Relaxed structures: Ga7As5Sb2

In Ga7As5Sb2, one Sb atom in 4 was replaced by P or Se. All runs used one cell of 28 atoms, in which the atoms and the lattice relaxed.

Ga7As5Sb2 (Imm2), relaxed in r2SCAN:
{"group": "Imm2", "cell": {"a": 4.106, "b": 28.756, "c": 5.782}, "sites": [["As", "2a", 0, 0, 0.2476], ["As", "4d", 0, 0.1369, 0.251], ["As", "4d", 0, 0.4313, 0.2483], ["Ga", "2b", 0, 0.5, 0.9927], ["Ga", "4d", 0, 0.0689, 0.9915], ["Ga", "4d", 0, 0.2086, 0.023], ["Ga", "4d", 0, 0.3633, 0.9901], ["Sb", "4d", 0, 0.2881, 0.2509]]}

Ga7As5Sb2 (Imm2), relaxed in PBEsol:
{"group": "Imm2", "cell": {"a": 4.096, "b": 28.709, "c": 5.777}, "sites": [["As", "2b", 0, 0.5, 0.2478], ["As", "4d", 0, 0.0687, 0.2485], ["As", "4d", 0, 0.3632, 0.2512], ["Ga", "2a", 0, 0, 0.9922], ["Ga", "4d", 0, 0.1366, 0.9902], ["Ga", "4d", 0, 0.2915, 0.024], ["Ga", "4d", 0, 0.4312, 0.9911], ["Sb", "4d", 0, 0.212, 0.2501]]}

P substituting for Sb in Ga7As5Sb2 (Imm2), 1 in 4, relaxed in r2SCAN:
28
Lattice="-4.0707 0.0002 -5.739 -4.071 -0.0001 5.7391 2.0352 14.2374 2.8691" pbc="T T T"
Ga -2.034 0.001 -2.839
Ga -6.107 0.054 -2.844
Ga -2.035 3.912 -2.798
Ga -2.034 12.287 -2.832
As -4.072 3.959 -1.434
Sb -4.072 8.153 -1.44
Ga -4.079 1.975 0.029
Ga 0.008 2.003 0.03
Ga -3.934 5.947 -0.005
Ga -0.139 5.952 -0.004
Ga -4.074 10.331 0.037
Ga 0.003 10.312 0.04
As -6.107 1.972 1.443
As -2.035 2.056 1.441
Sb -6.108 6.041 1.432
P -2.036 6.01 1.421
As -2.036 10.208 1.434
As -6.106 10.342 1.42
As -2.036 14.214 1.444
Ga -2.036 8.054 2.679
Ga -6.106 8.302 2.74
Ga -2.036 4.085 2.866
Ga -2.037 12.209 2.9
As -4.071 0.025 4.312
As -4.07 3.974 4.304
Sb -4.07 8.146 4.298
As -4.072 12.265 4.308
As 0.001 12.299 4.308

P substituting for Sb in Ga7As5Sb2 (Imm2), 1 in 4, relaxed in PBEsol:
28
Lattice="-4.0637 0.0002 -5.7282 -4.0636 -0.0002 5.7281 2.0319 14.2089 2.8637" pbc="T T T"
Ga -2.031 0.001 -2.832
Ga -6.096 0.057 -2.837
Ga -2.031 3.904 -2.792
Ga -2.03 12.265 -2.825
As -4.066 3.949 -1.433
Sb -4.067 8.135 -1.434
Ga -4.071 1.968 0.029
Ga 0.008 2 0.032
Ga -3.925 5.933 -0.004
Ga -0.141 5.938 -0.003
Ga -4.065 10.312 0.037
Ga 0.002 10.291 0.04
As -6.096 1.969 1.438
As -2.031 2.055 1.438
Sb -6.097 6.031 1.429
P -2.033 5.998 1.42
As -2.032 10.183 1.432
As -6.095 10.325 1.415
As -2.032 14.182 1.44
Ga -2.033 8.034 2.671
Ga -6.096 8.288 2.733
Ga -2.032 4.081 2.861
Ga -2.033 12.181 2.895
As -4.063 0.026 4.302
As -4.061 3.966 4.294
Sb -4.062 8.127 4.292
As -4.064 12.241 4.298
As 0.001 12.277 4.299

Se substituting for Sb in Ga7As5Sb2 (Imm2), 1 in 4, relaxed in r2SCAN:
28
Lattice="-4.1047 0.0011 -5.7871 -4.0977 -0.0011 5.7821 2.0523 14.381 2.8908" pbc="T T T"
Ga -6.152 0.017 -2.862
Ga -2.051 3.916 -2.843
Ga -2.051 12.415 -2.849
Sb -4.08 8.272 -1.452
As -4.085 3.968 -1.446
Ga -4.076 6.012 -0.107
Ga -4.11 1.973 0.034
Ga 0.01 1.984 0.041
Ga -4.106 10.463 0.043
Ga 0 14.374 0.038
Ga 0.006 10.453 0.05
As -6.15 1.969 1.447
As -2.052 2.005 1.439
Se -2.053 6.068 1.447
As -2.052 10.393 1.432
As -6.15 10.458 1.423
As -2.052 14.375 1.448
Sb -6.15 6.096 1.466
Ga -6.149 8.404 2.733
Ga -2.048 8.323 2.77
Ga -2.048 12.379 2.929
Ga -2.047 3.947 2.956
As -4.098 0.012 4.342
As -4.116 3.972 4.338
Sb -4.122 8.267 4.332
As -4.099 12.398 4.337
As 0.002 12.412 4.337
Ga -4.123 6.011 5.683

Se substituting for Sb in Ga7As5Sb2 (Imm2), 1 in 4, relaxed in PBEsol:
28
Lattice="-4.0927 0.0014 -5.7717 -4.0914 -0.0014 5.7708 2.0462 14.351 2.8824" pbc="T T T"
Ga -6.137 0.021 -2.852
Ga -2.046 3.906 -2.837
Ga -2.046 12.394 -2.842
As -4.074 3.957 -1.441
Sb -4.067 8.255 -1.444
Ga -4.066 5.999 -0.103
Ga -4.103 1.965 0.035
Ga 0.011 1.981 0.041
Ga -4.097 10.443 0.042
Ga 0.005 10.431 0.049
Ga 0 14.343 0.038
As -6.137 1.962 1.445
As -2.048 2.005 1.434
Se -2.049 6.056 1.446
As -6.136 10.442 1.42
As -2.048 10.363 1.429
As -2.048 14.34 1.444
Sb -6.136 6.086 1.473
Ga -6.137 8.392 2.727
Ga -2.045 8.292 2.764
Ga -2.045 3.949 2.949
Ga -2.046 12.347 2.922
As -4.09 0.013 4.331
As -4.109 3.963 4.33
Sb -4.116 8.248 4.328
As -4.092 12.372 4.326
As 0 12.39 4.324
Ga -4.119 5.998 5.677
